Crystal record: TaIr3O8 (C2/m)

This crystal was built from WIr3O8 (C2/m; itself made from IrO2 by substitution) by replacing W by Ta.

Quantum ESPRESSO relaxed the cell in PBEsol, with GBRV 1.5 ultrasoft PBEsol pseudopotentials, cutoffs of 50 Ry for the orbitals and 400 Ry for the density, and Gaussian smearing of 0.1 eV. A copy was also relaxed with the machine-learned potential PET-MAD-S 1.6.

Computing times, on virtual CPUs of a shared server
Method | k-points | One run
PBEsol (Quantum ESPRESSO) | 6×6×7 | 3.2 min on 8 CPUs
LAK (VASP) | 6×6×7 | not given
PET-MAD-S 1.6 | n/a | under 1 s on 1 CPU
One run is the wall time to compute the 12-atom cell from scratch, at fixed geometry with those k-points, plus any analysis of its bands, orbitals and charges, which differs between methods.

The density of states is a broadened average over interpolated bands, and can be 20% or more from the value at the Fermi level itself.

The crystal is monoclinic (C2/m). Its primitive cell in extended XYZ format, in Å:
12
Lattice="0.055 -3.1094 4.5985 0.055 3.1094 4.5985 -4.5822 0 -0.0154" pbc="T T T"
O -1.334 0 5.999
O -0.859 -1.593 3.693
O -3.081 0 7.771
O -3.613 1.593 5.488
O -1.392 0 1.411
O -0.859 1.593 3.693
O -3.138 0 3.183
O -3.613 -1.593 5.488
Ta 0 0 0
Ir -2.264 -1.555 2.292
Ir -2.264 1.555 2.292
Ir 0.055 0 4.599

At 0 K, PET-MAD-S 1.6 finds no imaginary vibration in a supercell of 24 atoms.

Method | Formation energy (eV/atom) | Volume per atom (Å³) | Bulk modulus (GPa) | Density of states within 0.4 eV of E_F (states/eV per atom)
PBEsol | −1.379 | 10.92 | n/a | 0.32
PET-MAD-S 1.6 | n/a | 11.06 | 248 | n/a

It has no band gap in PBEsol, and the states at the Fermi level are mainly Ir d and O p.